Relaxed structures: Y2Ir3CoGa4

One point defect at a time was put into Y2Ir3CoGa4: Ga vacancy (site 3 of 3); Ir vacancy (4-fold site). The perfect cell has 30 atoms. Its lattice was held, and the atoms relaxed.

Y2Ir3CoGa4 (P-4m2), relaxed in r2SCAN:
{"group": "P-4m2", "cell": {"a": 4.15, "c": 10.15}, "sites": [["Co", "1a", 0, 0, 0], ["Ga", "1c", 0.5, 0.5, 0.5], ["Ga", "1d", 0, 0, 0.5], ["Ga", "2g", 0, 0.5, 0.1216], ["Ir", "1b", 0.5, 0.5, 0], ["Ir", "2g", 0, 0.5, 0.363], ["Y", "2g", 0, 0.5, 0.7656]]}

Y2Ir3CoGa4 (P-4m2), relaxed in PBEsol:
{"group": "P-4m2", "cell": {"a": 4.105, "c": 10.214}, "sites": [["Co", "1a", 0, 0, 0], ["Ga", "1c", 0.5, 0.5, 0.5], ["Ga", "1d", 0, 0, 0.5], ["Ga", "2g", 0, 0.5, 0.1228], ["Ir", "1b", 0.5, 0.5, 0], ["Ir", "2g", 0, 0.5, 0.3615], ["Y", "2g", 0, 0.5, 0.7643]]}

Y2Ir3CoGa4 (P-4m2), relaxed in r2SCAN+SOC:
{"group": "P-4m2", "cell": {"a": 4.144, "c": 10.173}, "sites": [["Co", "1a", 0, 0, 0], ["Ga", "1c", 0.5, 0.5, 0.5], ["Ga", "1d", 0, 0, 0.5], ["Ga", "2g", 0, 0.5, 0.122], ["Ir", "1b", 0.5, 0.5, 0], ["Ir", "2g", 0, 0.5, 0.3628], ["Y", "2g", 0, 0.5, 0.7649]]}

A neutral Ga vacancy (site 3 of 3) in Y2Ir3CoGa4 (P-4m2), 30-atom cell, relaxed in r2SCAN:
29
Lattice="4.1502 4.1502 0 -8.3004 4.1502 0 0 0 10.1502" pbc="T T T"
Ga 2.075 4.15 1.134
Ga -2.075 4.072 1.16
Ga -6.225 4.229 1.16
Y 0.034 6.135 2.346
Y -4.184 6.316 2.346
Y 0 2.075 2.408
Ir -1.968 4.042 3.681
Ir 2.075 4.15 3.735
Ir -6.332 4.258 3.681
Ga -4.15 4.15 4.94
Ga -2.075 6.225 4.989
Ga -0.017 0.107 5.255
Ga -1.908 2.064 5.27
Ga 1.908 2.087 5.27
Ga 0.017 4.043 5.255
Ir -4.138 2.119 6.452
Ir -4.162 6.181 6.452
Ir 0 2.075 7.19
Y -6.248 4.044 7.739
Y 2.075 4.15 7.711
Y -2.052 4.256 7.739
Ga -3.944 2.113 8.976
Ga -4.356 6.187 8.976
Ir -1.409 2.066 9.852
Ir 1.409 2.085 9.852
Co -0.007 0.005 10.005
Co 0.007 4.146 10.005
Co -4.15 4.15 10.13
Ir -2.075 6.225 10.093

A neutral Ga vacancy (site 3 of 3) in Y2Ir3CoGa4 (P-4m2), 30-atom cell, relaxed in PBEsol:
29
Lattice="4.1046 4.1046 0 -8.2091 4.1046 0 0 0 10.214" pbc="T T T"
Ga 2.052 4.105 1.145
Ga -2.053 4.021 1.176
Ga -6.156 4.188 1.176
Y 0.016 6.085 2.347
Y -4.121 6.229 2.347
Y 0 2.052 2.41
Ir -1.904 3.98 3.692
Ir 2.052 4.105 3.745
Ir -6.305 4.229 3.692
Ga -4.105 4.105 4.907
Ga -2.052 6.157 5.005
Ga -0.033 0.076 5.313
Ga -1.875 2.042 5.329
Ga 1.875 2.062 5.329
Ga 0.033 4.028 5.313
Ir -4.101 2.148 6.501
Ir -4.108 6.061 6.501
Ir 0 2.052 7.337
Y -6.207 4 7.779
Y 2.052 4.105 7.759
Y -2.002 4.209 7.779
Ga -3.889 2.105 9.019
Ga -4.32 6.104 9.019
Ir -1.396 2.041 9.904
Ir 1.396 2.063 9.904
Co 0.002 4.115 10.06
Ir -2.052 6.157 10.149
Co -4.106 8.198 10.06
Co -4.105 4.105 10.2

A neutral Ga vacancy (site 3 of 3) in Y2Ir3CoGa4 (P-4m2), 30-atom cell, relaxed in r2SCAN+SOC:
29
Lattice="4.1439 4.1439 0 -8.2879 4.1439 0 0 0 10.173" pbc="T T T"
Ga 2.072 4.144 1.139
Ga -2.069 4.065 1.165
Ga -6.219 4.222 1.165
Y 0 2.072 2.419
Y 0.026 6.13 2.353
Y -4.17 6.302 2.353
Ir -1.957 4.032 3.687
Ir 2.072 4.144 3.744
Ir -6.331 4.256 3.687
Ga -4.144 4.144 4.937
Ga -2.072 6.216 4.992
Ga -0.019 0.106 5.275
Ga -1.902 2.062 5.289
Ga 1.902 2.082 5.289
Ga 0.019 4.038 5.275
Ir -4.135 2.126 6.464
Ir -4.153 6.162 6.464
Ir 0 2.072 7.253
Y -6.24 4.037 7.748
Y 2.072 4.144 7.717
Y -2.048 4.251 7.748
Ga -3.94 2.109 8.99
Ga -4.348 6.179 8.99
Ir -1.408 2.063 9.867
Ir 1.408 2.081 9.867
Co -0.008 0.004 10.025
Co 0.008 4.14 10.025
Co -4.144 4.144 10.149
Ir -2.072 6.216 10.115

A neutral Ir vacancy (4-fold site) in Y2Ir3CoGa4 (P-4m2), 30-atom cell, relaxed in r2SCAN:
{"group": "C222", "cell": {"a": 5.869, "b": 17.608, "c": 10.15}, "sites": [["Co", "2a", 0, 0, 0], ["Co", "4g", 0, 0.3242, 0], ["Ga", "2c", 0, 0.5, 0.5], ["Ga", "2d", 0, 0, 0.5], ["Ga", "4h", 0, 0.1589, 0.5], ["Ga", "4h", 0, 0.3387, 0.5], ["Ga", "4k", 0.25, 0.25, 0.1289], ["Ga", "8l", 0.211, 0.4241, 0.9059], ["Ir", "4g", 0, 0.1647, 0], ["Ir", "4k", 0.25, 0.25, 0.3718], ["Ir", "8l", 0.2413, 0.4214, 0.6527], ["Y", "4k", 0.25, 0.25, 0.7625], ["Y", "8l", 0.2275, 0.0842, 0.2303]]}

A neutral Ir vacancy (4-fold site) in Y2Ir3CoGa4 (P-4m2), 30-atom cell, relaxed in PBEsol:
{"group": "C222", "cell": {"a": 5.805, "b": 17.414, "c": 10.214}, "sites": [["Co", "2a", 0, 0, 0], ["Co", "4g", 0, 0.3231, 0], ["Ga", "2c", 0, 0.5, 0.5], ["Ga", "2d", 0, 0, 0.5], ["Ga", "4h", 0, 0.1586, 0.5], ["Ga", "4h", 0, 0.3389, 0.5], ["Ga", "4k", 0.25, 0.25, 0.1307], ["Ga", "8l", 0.2064, 0.4247, 0.9052], ["Ir", "4g", 0, 0.1639, 0], ["Ir", "4k", 0.25, 0.25, 0.371], ["Ir", "8l", 0.2403, 0.4217, 0.6546], ["Y", "4k", 0.25, 0.25, 0.7607], ["Y", "8l", 0.2248, 0.0845, 0.2318]]}

A neutral Ir vacancy (4-fold site) in Y2Ir3CoGa4 (P-4m2), 30-atom cell, relaxed in r2SCAN+SOC:
{"group": "C222", "cell": {"a": 5.86, "b": 17.581, "c": 10.173}, "sites": [["Co", "2a", 0, 0, 0], ["Co", "4g", 0, 0.3238, 0], ["Ga", "2c", 0, 0.5, 0.5], ["Ga", "2d", 0, 0, 0.5], ["Ga", "4h", 0, 0.1585, 0.5], ["Ga", "4h", 0, 0.3393, 0.5], ["Ga", "4k", 0.25, 0.25, 0.1304], ["Ga", "8l", 0.2118, 0.4234, 0.905], ["Ir", "4g", 0, 0.1651, 0], ["Ir", "4k", 0.25, 0.25, 0.3726], ["Ir", "8l", 0.2412, 0.4218, 0.6533], ["Y", "4k", 0.25, 0.25, 0.7597], ["Y", "8l", 0.228, 0.0843, 0.2313]]}
